Relaxed structures: K3ScTa2O9

One point defect at a time was put into K3ScTa2O9: O vacancy (next to 2 Ta); O vacancy (next to 1 Sc and 1 Ta); Ta vacancy. The perfect cell has 30 atoms. Its lattice was held, and the atoms relaxed.

A neutral O vacancy (next to 2 Ta) in K3ScTa2O9 (P-3m1), 30-atom cell, relaxed in r2SCAN:
{"group": "C2/m", "cell": {"a": 9.927, "b": 5.731, "c": 14.072, "beta": 90.0}, "sites": [["K", "2a", 0, 0, 0], ["K", "2c", 0, 0, 0.5], ["K", "4i", 0.1602, 0.5, 0.8269], ["K", "4i", 0.1711, 0.5, 0.3374], ["O", "2d", 0, 0.5, 0.5], ["O", "4e", 0.25, 0.25, 0], ["O", "4f", 0.25, 0.25, 0.5], ["O", "4i", 0.1657, 0, 0.8282], ["O", "4i", 0.1791, 0, 0.3334], ["O", "8j", 0.0789, 0.2574, 0.6616], ["O", "8j", 0.0809, 0.2633, 0.1523], ["Sc", "4i", 0.0105, 0, 0.2536], ["Ta", "4i", 0.1631, 0.5, 0.5853], ["Ta", "4i", 0.1899, 0.5, 0.0952]]}

A neutral O vacancy (next to 2 Ta) in K3ScTa2O9 (P-3m1), 30-atom cell, relaxed in PBEsol:
{"group": "C2/m", "cell": {"a": 9.901, "b": 5.716, "c": 14.038, "beta": 90.0}, "sites": [["K", "2a", 0, 0, 0], ["K", "2c", 0, 0, 0.5], ["K", "4i", 0.1599, 0.5, 0.8266], ["K", "4i", 0.1711, 0.5, 0.3376], ["O", "2d", 0, 0.5, 0.5], ["O", "4e", 0.25, 0.25, 0], ["O", "4f", 0.25, 0.25, 0.5], ["O", "4i", 0.1663, 0, 0.8275], ["O", "4i", 0.1787, 0, 0.3331], ["O", "8j", 0.0785, 0.2567, 0.6618], ["O", "8j", 0.0798, 0.2625, 0.1521], ["Sc", "4i", 0.0104, 0, 0.2532], ["Ta", "4i", 0.1632, 0.5, 0.5853], ["Ta", "4i", 0.1893, 0.5, 0.095]]}

A neutral O vacancy (next to 1 Sc and 1 Ta) in K3ScTa2O9 (P-3m1), 30-atom cell, relaxed in r2SCAN:
29
Lattice="5.7311 0 0 -2.8655 4.9633 0 0 0 14.0721" pbc="T T T"
O 2.802 0.038 0.004
O 4.234 2.518 0.004
O 1.37 2.518 0.06
Ta 2.783 1.702 1.185
O 4.216 0.875 2.217
K -0.044 3.334 2.303
O 1.47 0.84 2.371
O 2.873 3.27 2.371
Sc 5.523 0.12 3.359
K 2.882 1.645 4.665
O -0.053 1.763 4.714
O 1.312 4.128 4.714
Ta 0.211 3.187 6.025
O -1.441 2.538 6.905
O -0.053 4.942 6.905
O 1.496 2.445 7.063
K -2.8 4.925 7.119
Ta 2.97 1.594 8.322
O 4.377 0.782 9.23
O 1.568 0.805 9.322
O 2.952 3.202 9.322
K 0.056 3.276 9.466
Sc -2.828 4.942 10.575
K 2.863 1.656 11.743
O -0.006 1.708 11.796
O -1.399 4.117 11.791
O 1.383 4.115 11.796
Ta -0.026 3.324 12.868
K 5.687 0.026 14.043

A neutral O vacancy (next to 1 Sc and 1 Ta) in K3ScTa2O9 (P-3m1), 30-atom cell, relaxed in PBEsol:
29
Lattice="5.7165 0 0 -2.8582 4.9506 0 0 0 14.0382" pbc="T T T"
O 2.795 0.037 0.003
O 4.224 2.512 0.003
O 1.365 2.512 0.061
Ta 2.777 1.697 1.185
O 4.215 0.867 2.209
K -0.043 3.325 2.295
O 1.468 0.833 2.373
O 2.871 3.262 2.373
Sc 5.513 0.118 3.355
K 2.876 1.64 4.653
O -0.057 1.757 4.699
O 1.308 4.121 4.699
Ta 0.205 3.182 6.006
O -1.447 2.534 6.887
O -0.06 4.937 6.887
O 1.49 2.44 7.05
K -2.791 4.912 7.108
Ta 2.964 1.589 8.294
O 4.373 0.776 9.205
O 1.561 0.801 9.303
O 2.946 3.198 9.303
K 0.056 3.268 9.448
Sc -2.822 4.929 10.548
K 2.855 1.652 11.714
O -0.006 1.699 11.764
O -1.399 4.108 11.759
O 1.383 4.106 11.764
Ta -0.026 3.316 12.841
K 5.672 0.025 14.008

A neutral Ta vacancy in K3ScTa2O9 (P-3m1), 30-atom cell, relaxed in r2SCAN:
29
Lattice="5.7311 0 0 -2.8655 4.9633 0 0 0 14.0721" pbc="T T T"
Ta 2.866 1.654 1.027
K 0 3.309 2.16
O 1.528 0.882 2.307
O 4.203 0.882 2.307
O 2.866 3.199 2.307
Sc 0 0 2.98
K 2.866 1.654 4.596
O 0 0.89 5.093
O -2.095 4.518 5.093
O 2.095 4.518 5.093
O 2.866 0.255 6.876
O 1.653 2.354 6.876
O 4.078 2.354 6.876
K 0 0 7.445
Ta 2.866 1.654 8.395
K 0 3.309 9.301
O 1.458 0.842 9.357
O 4.273 0.842 9.357
O 2.866 3.28 9.357
Sc 0 0 10.611
K 2.866 1.654 11.713
O 0 1.7 11.782
O -1.393 4.113 11.782
O 1.393 4.113 11.782
Ta 0 3.309 12.793
K 0 0 13.914
O -1.429 2.484 14.07
O 1.429 2.484 14.07
O 0 4.959 14.07

A neutral Ta vacancy in K3ScTa2O9 (P-3m1), 30-atom cell, relaxed in PBEsol:
29
Lattice="5.7165 0 0 -2.8582 4.9506 0 0 0 14.0382" pbc="T T T"
Ta 2.858 1.65 1.037
K 0 3.3 2.147
O 1.519 0.877 2.305
O 4.198 0.877 2.305
O 2.858 3.197 2.305
Sc 0 0 3.013
K 2.858 1.65 4.584
O 0 0.901 5.102
O -2.078 4.5 5.102
O 2.078 4.5 5.102
O 2.858 0.25 6.845
O 1.646 2.35 6.845
O 4.071 2.35 6.845
K 0 0 7.428
Ta 2.858 1.65 8.352
O 1.451 0.838 9.328
O 4.265 0.838 9.328
K 0 3.3 9.274
O 2.858 3.275 9.328
Sc 0 0 10.578
O 0 1.691 11.748
K 2.858 1.65 11.678
O -1.394 4.105 11.748
O 1.394 4.105 11.748
Ta 0 3.3 12.766
K 0 0 13.885
O -1.424 2.478 14.034
O 1.424 2.478 14.034
O 0 4.944 14.034
